Relaxed structures: Bi2Se3

Shear strain was applied to Bi2Se3 between [010] and [001]. The strain is the decrease of the right angle between them, in hundredths of a radian. Only the atoms relaxed in the strained cells.

Bi2Se3 (Pnma), +0.75% shear strain between [010] and [001], relaxed in r2SCAN (VASP):
{"group": "P2_1/c", "cell": {"a": 4.136, "b": 12.356, "c": 12.313, "beta": 109.2}, "sites": [["Bi", "4e", 0.2114, 0.6492, 0.9619], ["Bi", "4e", 0.421, 0.5223, 0.6701], ["Se", "4e", 0.1187, 0.0512, 0.3665], ["Se", "4e", 0.195, 0.1254, 0.9494], ["Se", "4e", 0.4421, 0.2119, 0.6945]]}

Bi2Se3 (Pnma), +0.75% shear strain between [010] and [001], relaxed in PBEsol (GPAW):
{"group": "P2_1/c", "cell": {"a": 4.102, "b": 11.707, "c": 12.085, "beta": 109.41}, "sites": [["Bi", "4e", 0.2137, 0.6606, 0.9633], ["Bi", "4e", 0.423, 0.5076, 0.6722], ["Se", "4e", 0.1182, 0.0543, 0.3666], ["Se", "4e", 0.1918, 0.127, 0.9458], ["Se", "4e", 0.4462, 0.2194, 0.6992]]}

Bi2Se3 (Pnma), +1.5% shear strain between [010] and [001], relaxed in r2SCAN (VASP):
{"group": "P2_1/c", "cell": {"a": 4.136, "b": 12.356, "c": 12.283, "beta": 108.82}, "sites": [["Bi", "4e", 0.211, 0.6492, 0.9619], ["Bi", "4e", 0.4219, 0.5224, 0.67], ["Se", "4e", 0.1208, 0.0512, 0.3665], ["Se", "4e", 0.1907, 0.1255, 0.9494], ["Se", "4e", 0.4398, 0.2119, 0.6945]]}

Bi2Se3 (Pnma), +1.5% shear strain between [010] and [001], relaxed in PBEsol (GPAW):
{"group": "P2_1/c", "cell": {"a": 4.102, "b": 11.707, "c": 12.056, "beta": 109.03}, "sites": [["Bi", "4e", 0.2142, 0.6606, 0.9633], ["Bi", "4e", 0.4237, 0.5076, 0.6722], ["Se", "4e", 0.1197, 0.0543, 0.3666], ["Se", "4e", 0.1878, 0.127, 0.9458], ["Se", "4e", 0.4431, 0.2194, 0.6993]]}

Bi2Se3 (Pnma), +2.25% shear strain between [010] and [001], relaxed in r2SCAN (VASP):
{"group": "P2_1/c", "cell": {"a": 4.137, "b": 12.356, "c": 12.254, "beta": 108.43}, "sites": [["Bi", "4e", 0.2105, 0.6492, 0.962], ["Bi", "4e", 0.4228, 0.5225, 0.67], ["Se", "4e", 0.1229, 0.0512, 0.3664], ["Se", "4e", 0.1864, 0.1256, 0.9495], ["Se", "4e", 0.4373, 0.2119, 0.6945]]}

Bi2Se3 (Pnma), +2.25% shear strain between [010] and [001], relaxed in PBEsol (GPAW):
{"group": "P2_1/c", "cell": {"a": 4.103, "b": 11.707, "c": 12.028, "beta": 108.65}, "sites": [["Bi", "4e", 0.2147, 0.6606, 0.9633], ["Bi", "4e", 0.4245, 0.5076, 0.6721], ["Se", "4e", 0.1213, 0.0543, 0.3666], ["Se", "4e", 0.1839, 0.1271, 0.9458], ["Se", "4e", 0.44, 0.2193, 0.6993]]}
